Relaxed structures: Pd3CuO6

One point defect at a time was put into Pd3CuO6: Pd vacancy (4-fold site); Cu-on-Pd antisite (4-fold site); Cu interstitial. The perfect cell has 30 atoms. Its lattice was held, and the atoms relaxed.

Pd3CuO6 (Cmmm), relaxed in r2SCAN (VASP):
{"group": "Cmmm", "cell": {"a": 7.179, "b": 9.931, "c": 3.08}, "sites": [["Cu", "2a", 0, 0, 0], ["O", "4j", 0, 0.141, 0.5], ["O", "8p", 0.2045, 0.3723, 0], ["Pd", "2b", 0, 0.5, 0], ["Pd", "4f", 0.25, 0.25, 0.5]]}

Pd3CuO6 (Cmmm), relaxed in PBEsol (VASP):
{"group": "Cmmm", "cell": {"a": 7.12, "b": 9.877, "c": 3.077}, "sites": [["Cu", "2a", 0, 0, 0], ["O", "4j", 0, 0.1408, 0.5], ["O", "8p", 0.2062, 0.3728, 0], ["Pd", "2b", 0, 0.5, 0], ["Pd", "4f", 0.25, 0.25, 0.5]]}

A neutral Pd vacancy (4-fold site) in Pd3CuO6 (Cmmm), 30-atom cell, relaxed in r2SCAN (VASP):
{"group": "C2/m", "cell": {"a": 9.46, "b": 9.931, "c": 7.812, "beta": 116.14}, "sites": [["Cu", "2a", 0, 0, 0], ["Cu", "4i", 0.1618, 0.5, 0.6753], ["O", "4h", 0, 0.3622, 0.5], ["O", "8j", 0.0633, 0.3669, 0.8749], ["O", "8j", 0.0997, 0.1281, 0.8021], ["O", "8j", 0.168, 0.1383, 0.1661], ["O", "8j", 0.2338, 0.1302, 0.5339], ["Pd", "4e", 0.25, 0.25, 0], ["Pd", "4i", 0.1664, 0, 0.6656], ["Pd", "8j", 0.0818, 0.2508, 0.3299]]}

A neutral Pd vacancy (4-fold site) in Pd3CuO6 (Cmmm), 30-atom cell, relaxed in PBEsol (VASP):
{"group": "C2/m", "cell": {"a": 9.411, "b": 9.877, "c": 7.757, "beta": 115.8}, "sites": [["Cu", "2a", 0, 0, 0], ["Cu", "4i", 0.1616, 0.5, 0.6755], ["O", "4h", 0, 0.3621, 0.5], ["O", "8j", 0.0637, 0.3668, 0.8748], ["O", "8j", 0.0989, 0.1276, 0.803], ["O", "8j", 0.1681, 0.1383, 0.1661], ["O", "8j", 0.2339, 0.1298, 0.5325], ["Pd", "4e", 0.25, 0.25, 0], ["Pd", "4i", 0.1647, 0, 0.664], ["Pd", "8j", 0.082, 0.2507, 0.33]]}

A neutral Cu-on-Pd antisite (4-fold site) in Pd3CuO6 (Cmmm), 30-atom cell, relaxed in r2SCAN (VASP):
{"group": "C2/m", "cell": {"a": 9.46, "b": 9.931, "c": 7.812, "beta": 116.14}, "sites": [["Cu", "2a", 0, 0, 0], ["Cu", "2b", 0, 0.5, 0], ["Cu", "4i", 0.165, 0.5, 0.6687], ["O", "4h", 0, 0.3607, 0.5], ["O", "8j", 0.0649, 0.3744, 0.8736], ["O", "8j", 0.0968, 0.1283, 0.8043], ["O", "8j", 0.1705, 0.1412, 0.1688], ["O", "8j", 0.2318, 0.128, 0.5305], ["Pd", "4e", 0.25, 0.25, 0], ["Pd", "4i", 0.1628, 0, 0.666], ["Pd", "8j", 0.0846, 0.2515, 0.3316]]}

A neutral Cu-on-Pd antisite (4-fold site) in Pd3CuO6 (Cmmm), 30-atom cell, relaxed in PBEsol (VASP):
{"group": "C2/m", "cell": {"a": 9.411, "b": 9.877, "c": 7.757, "beta": 115.8}, "sites": [["Cu", "2a", 0, 0, 0], ["Cu", "2b", 0, 0.5, 0], ["Cu", "4i", 0.1646, 0.5, 0.6696], ["O", "4h", 0, 0.3605, 0.5], ["O", "8j", 0.066, 0.3746, 0.8711], ["O", "8j", 0.0966, 0.1277, 0.8049], ["O", "8j", 0.1696, 0.141, 0.1681], ["O", "8j", 0.2328, 0.1275, 0.5293], ["Pd", "4e", 0.25, 0.25, 0], ["Pd", "4i", 0.1629, 0, 0.6653], ["Pd", "8j", 0.0843, 0.2513, 0.3317]]}

A neutral Cu interstitial in Pd3CuO6 (Cmmm), 30-atom cell, relaxed in r2SCAN (VASP):
{"group": "C2/m", "cell": {"a": 9.46, "b": 9.931, "c": 7.812, "beta": 116.14}, "sites": [["Cu", "4i", 0.0434, 0.5, 0.1636], ["Cu", "4i", 0.1551, 0, 0.6702], ["O", "4h", 0, 0.1394, 0.5], ["O", "8j", 0.069, 0.1252, 0.8625], ["O", "8j", 0.0959, 0.371, 0.7993], ["O", "8j", 0.1777, 0.3469, 0.1817], ["O", "8j", 0.2328, 0.3733, 0.5266], ["Pd", "2a", 0, 0, 0], ["Pd", "4e", 0.25, 0.25, 0], ["Pd", "4i", 0.1691, 0.5, 0.6647], ["Pd", "8j", 0.0844, 0.2435, 0.3386]]}

A neutral Cu interstitial in Pd3CuO6 (Cmmm), 30-atom cell, relaxed in PBEsol (VASP):
{"group": "C2/m", "cell": {"a": 9.411, "b": 9.877, "c": 7.757, "beta": 115.8}, "sites": [["Cu", "4i", 0.0445, 0.5, 0.1637], ["Cu", "4i", 0.156, 0, 0.6693], ["O", "4h", 0, 0.1391, 0.5], ["O", "8j", 0.0696, 0.1245, 0.8615], ["O", "8j", 0.0958, 0.3708, 0.7995], ["O", "8j", 0.1787, 0.3461, 0.1824], ["O", "8j", 0.2331, 0.3737, 0.5252], ["Pd", "2a", 0, 0, 0], ["Pd", "4e", 0.25, 0.25, 0], ["Pd", "4i", 0.1688, 0.5, 0.6639], ["Pd", "8j", 0.0844, 0.2433, 0.3386]]}
